Relaxed structures: Au5In2Sb2

Films of Au5In2Sb2 were cut with (0001), (10-10), (11-20) or (10-11) faces. Each has the bulk's composition, and bare surfaces. Indices refer to the conventional cell of the ordered crystal (P-3m1). The in-plane lattice was held at the bulk's, and all atoms relaxed.

Au5In2Sb2 (P-3m1), relaxed in PBEsol:
{"group": "P-3m1", "cell": {"a": 4.098, "c": 13.579}, "sites": [["Au", "1a", 0, 0, 0], ["Au", "2d", "1/3", "2/3", 0.2289], ["Au", "2d", "1/3", "2/3", 0.5508], ["In", "2c", 0, 0, 0.3434], ["Sb", "2d", "1/3", "2/3", 0.8852]]}

The (0001) surface of Au5In2Sb2 (P-3m1), 13.6 Å film, relaxed in r2SCAN:
9
Lattice="4.0511 0 0 -2.0256 3.5084 0 0 0 25.1991" pbc="T T F"
Au 0 2.339 6.296
In 0 0 7.716
Au 2.026 1.169 9.398
Sb 0 2.339 10.989
Au 0 0 12.6
Sb 2.026 1.169 14.21
Au 0 2.339 15.801
In 0 0 17.483
Au 2.026 1.169 18.903

The (0001) surface of Au5In2Sb2 (P-3m1), 13.6 Å film, relaxed in PBEsol:
9
Lattice="4.0976 0 0 -2.0488 3.5487 0 0 0 25.1991" pbc="T T F"
Au 0 2.366 6.61
In 0 0 7.925
Au 2.049 1.183 9.516
Sb 0 2.366 11.021
Au 0 0 12.6
Sb 2.049 1.183 14.178
Au 0 2.366 15.683
In 0 0 17.274
Au 2.049 1.183 18.59

The (10-10) surface of Au5In2Sb2 (P-3m1), 14.2 Å film, relaxed in r2SCAN:
36
Lattice="4.0511 0 0 0 14.3358 0 0 0 26.0131" pbc="T T F"
In 2.026 10.077 6.618
Sb 0 12.632 6.757
Au 2.026 0.018 7.544
Au 0 8.399 7.546
In 2.026 6.277 7.935
Sb 0 1.629 8.529
Au 0 4.414 8.651
Au 0 11.036 9.014
Au 2.026 9.086 9.669
Au 0 6.996 9.999
Sb 2.026 12.814 9.995
Au 2.026 3.05 10.305
Au 0 0.282 10.995
In 0 4.662 11.494
In 0 9.284 11.668
Au 2.026 6.69 12.076
Au 2.026 11.142 12.207
Sb 2.026 1.502 12.704
Sb 0 12.834 13.309
Au 0 3.194 13.806
Au 0 7.646 13.937
In 2.026 5.052 14.345
In 2.026 9.674 14.519
Au 2.026 14.053 15.019
Au 0 11.286 15.709
Sb 0 1.522 16.018
Au 2.026 7.34 16.014
Au 0 5.25 16.344
Au 2.026 3.3 16.999
Au 2.026 9.922 17.362
Sb 2.026 12.707 17.484
In 0 8.059 18.078
Au 2.026 5.937 18.467
Au 0 14.318 18.469
Sb 2.026 1.704 19.257
In 0 4.259 19.395

The (10-10) surface of Au5In2Sb2 (P-3m1), 14.2 Å film, relaxed in PBEsol:
36
Lattice="4.0976 0 0 0 13.5818 0 0 0 26.0131" pbc="T T F"
Sb 0 12.103 6.596
In 2.049 9.591 6.652
Au 0 7.796 7.073
Au 2.049 0.015 7.65
In 2.049 6.024 7.82
Au 0 4.284 8.502
Au 0 10.286 8.653
Sb 0 1.49 8.753
Au 0 6.938 9.722
Sb 2.049 11.82 9.934
Au 2.049 3.075 10.046
Au 2.049 8.888 10.003
Au 0 13.49 11.086
In 0 4.58 11.322
Au 2.049 6.518 11.77
In 0 8.687 12.005
Sb 2.049 1.461 12.37
Au 2.049 10.596 12.454
Au 0 2.986 13.559
Sb 0 12.121 13.643
In 2.049 4.895 14.008
Au 0 7.064 14.243
In 2.049 9.001 14.691
Au 2.049 0.092 14.927
Au 0 4.693 16.01
Au 0 10.507 15.967
Sb 0 1.761 16.079
Au 2.049 6.644 16.291
Sb 2.049 12.092 17.26
Au 2.049 3.295 17.36
Au 2.049 9.297 17.511
In 0 7.558 18.193
Au 0 13.566 18.363
Au 2.049 5.786 18.94
Sb 2.049 1.478 19.417
In 0 3.991 19.361

The (11-20) surface of Au5In2Sb2 (P-3m1), 8.2 Å film, relaxed in r2SCAN:
36
Lattice="14.3358 0 0 0 7.0167 0 0 0 19.1471" pbc="T T F"
In 4.447 3.515 6.334
In 9.889 3.502 6.334
Au 11.25 1.066 6.69
Au 0 3.508 6.665
Au 3.086 5.951 6.69
Sb 1.759 1.417 6.808
Sb 12.577 5.599 6.808
In 8.74 0.351 7.426
In 5.596 6.666 7.426
Au 6.583 2.212 7.66
Au 7.753 4.805 7.66
Au 0 0 8.437
Sb 12.654 2.522 8.703
Sb 1.682 4.494 8.703
Au 3.46 2.344 8.8
Au 10.876 4.673 8.8
Au 8.9 2.687 9.16
Au 5.435 4.329 9.16
Au 5.435 0.821 9.987
Au 8.9 6.196 9.987
Au 10.876 1.165 10.348
Au 3.46 5.852 10.348
Sb 1.682 0.986 10.444
Sb 12.654 6.031 10.444
Au 0 3.508 10.71
Au 7.753 1.296 11.487
Au 6.583 5.72 11.487
In 5.596 3.158 11.721
In 8.74 3.859 11.721
Sb 12.577 2.091 12.339
Sb 1.759 4.926 12.339
Au 0 0 12.482
Au 3.086 2.442 12.457
Au 11.25 4.574 12.457
In 4.447 0.006 12.813
In 9.889 7.01 12.813

The (11-20) surface of Au5In2Sb2 (P-3m1), 8.2 Å film, relaxed in PBEsol:
36
Lattice="13.5818 0 0 0 7.0973 0 0 0 19.1471" pbc="T T F"
In 9.375 3.215 6.411
In 4.206 3.883 6.411
Sb 1.895 1.66 6.731
Sb 11.687 5.438 6.731
Au 0 3.549 6.85
Au 11.02 1.017 7.012
Au 2.561 6.081 7.012
In 8.381 0.331 7.276
Au 6.241 2.232 7.325
Au 7.341 4.865 7.325
In 5.201 6.766 7.276
Au 0 0 8.027
Au 3.569 2.382 8.87
Au 10.012 4.716 8.87
Sb 11.906 2.736 8.976
Sb 1.676 4.361 8.976
Au 8.031 2.781 9.337
Au 5.551 4.317 9.337
Au 5.551 0.768 9.81
Au 8.031 6.329 9.81
Sb 1.676 0.812 10.171
Sb 11.906 6.285 10.171
Au 10.012 1.167 10.277
Au 3.569 5.93 10.277
Au 0 3.549 11.12
Au 7.341 1.317 11.822
Au 6.241 5.781 11.822
In 5.201 3.218 11.871
In 8.381 3.88 11.871
Au 2.561 2.532 12.135
Au 11.02 4.565 12.135
Au 0 0 12.297
Sb 11.687 1.889 12.416
Sb 1.895 5.208 12.416
In 4.206 0.334 12.736
In 9.375 6.763 12.736

The (10-11) surface of Au5In2Sb2 (P-3m1), 13.7 Å film, relaxed in r2SCAN:
36
Lattice="4.0511 0 0 -2.0256 14.757 0 0 0 26.307" pbc="T T F"
In 2.026 6.728 7.192
Au 0 12.022 7.222
Au 2.026 10.236 7.463
Sb 2.026 13.823 7.742
Au 0 8.466 8.02
Au 2.026 0.998 8.16
Sb 0 2.822 8.795
Au 2.026 4.789 9.247
In 0 10.922 9.908
In 0 6.544 10.118
Au 2.026 8.764 10.087
Au 2.026 12.859 10.301
Sb 2.026 0.077 10.952
Au 0 1.999 11.404
Au 0 8.873 12.028
Sb 2.026 3.788 12.335
Au 0 5.831 12.794
In 2.026 11.679 12.759
In 2.026 7.796 13.548
Au 0 13.644 13.513
Sb 0 0.929 13.972
Au 0 10.601 14.279
Au 2.026 2.719 14.903
Sb 0 4.641 15.355
Au 2.026 6.616 16.006
Au 2.026 10.711 16.22
In 0 12.931 16.189
In 0 8.553 16.399
Au 2.026 14.686 17.06
Sb 2.026 1.896 17.512
Au 0 3.72 18.147
Au 0 11.009 18.287
Sb 2.026 5.652 18.565
Au 2.026 9.239 18.844
Au 0 7.452 19.085
In 2.026 12.746 19.115

The (10-11) surface of Au5In2Sb2 (P-3m1), 13.7 Å film, relaxed in PBEsol:
36
Lattice="4.0976 0 0 -2.0488 14.0377 0 0 0 26.307" pbc="T T F"
Au 0 11.501 7.087
In 2.049 6.409 7.301
Au 2.049 9.805 7.465
Sb 2.049 13.201 7.69
Au 0 8.103 8.02
Au 2.049 0.982 8.148
Sb 0 2.747 8.799
Au 2.049 4.561 9.403
In 0 10.443 9.783
Au 2.049 8.362 10.081
In 0 6.252 10.201
Au 2.049 12.287 10.251
Sb 2.049 0.12 10.928
Au 0 1.96 11.417
Au 0 8.489 11.995
Sb 2.049 3.696 12.325
In 2.049 10.881 12.605
Au 0 5.687 12.926
Au 0 12.839 13.381
In 2.049 7.645 13.702
Sb 0 0.791 13.982
Au 0 10.036 14.312
Au 2.049 2.528 14.89
Sb 0 4.368 15.379
Au 2.049 6.238 16.056
In 0 12.273 16.106
Au 2.049 10.163 16.226
In 0 8.082 16.524
Au 2.049 13.965 16.904
Sb 2.049 1.741 17.508
Au 0 3.506 18.159
Au 0 10.423 18.287
Sb 2.049 5.325 18.617
Au 2.049 8.72 18.842
In 2.049 12.117 19.006
Au 0 7.025 19.22
